Relaxed structures: Fe9PtNi2

One point defect at a time was put into Fe9PtNi2: Fe vacancy (next to 9 Fe, 2 Ni and 2 Pt); Fe vacancy (next to 4 Fe and 4 Ni). The perfect cell has 24 atoms. Its lattice was held, and the atoms relaxed.

Fe9PtNi2 (P4/mmm), spin-polarized, relaxed in PBEsol:
{"group": "P4/mmm", "cell": {"a": 3.921, "c": 9.035}, "sites": [["Fe", "1c", 0.5, 0.5, 0], ["Fe", "2e", 0, 0.5, 0.5], ["Fe", "2h", 0.5, 0.5, 0.3393], ["Fe", "4i", 0, 0.5, 0.1791], ["Ni", "2g", 0, 0, 0.3449], ["Pt", "1a", 0, 0, 0]]}

A neutral Fe vacancy (next to 9 Fe, 2 Ni and 2 Pt) in Fe9PtNi2 (P4/mmm), 24-atom cell, spin-polarized, relaxed in PBEsol (doubtful: the result may have an error that comes from the set-up or the analysis):
23
Lattice="-3.921 3.921 0 -3.921 -3.921 0 3.921 0 9.0351" pbc="T T T"
Fe -3.921 -1.961 1.526
Fe -5.882 0 1.59
Fe -1.961 0 1.59
Fe -3.921 1.961 1.614
Fe -1.962 -1.961 3.06
Ni -3.921 0.006 3.096
Ni 0 -0.006 3.096
Fe -1.959 1.961 3.06
Fe -3.921 -1.961 4.5
Fe -1.961 0 4.544
Fe 1.961 0 4.544
Fe 0 -1.961 4.598
Fe -2.004 -1.961 5.994
Ni -3.921 -0.065 6.044
Ni 0 0.065 6.044
Fe -1.917 1.961 5.994
Fe 0 -1.961 7.41
Fe -1.961 0 7.418
Fe 1.961 0 7.418
Pt 0 0.071 8.943
Pt 0 3.85 8.943
Fe -1.934 1.961 9.024
Fe 1.934 1.961 9.024

A neutral Fe vacancy (next to 4 Fe and 4 Ni) in Fe9PtNi2 (P4/mmm), 24-atom cell, spin-polarized, relaxed in PBEsol:
{"group": "Fmmm", "cell": {"a": 7.842, "b": 7.842, "c": 18.07}, "sites": [["Fe", "4b", 0, 0, 0.5], ["Fe", "8c", 0, 0.25, 0.25], ["Fe", "8e", 0.25, 0.25, 0], ["Fe", "8i", 0, 0, 0.1611], ["Fe", "8i", 0, 0, 0.3439], ["Fe", "16j", 0.25, 0.25, 0.1589], ["Fe", "16m", 0, 0.2442, 0.0789], ["Ni", "16n", 0.2406, 0, 0.0746], ["Pt", "8d", 0.25, 0, 0.25]]}
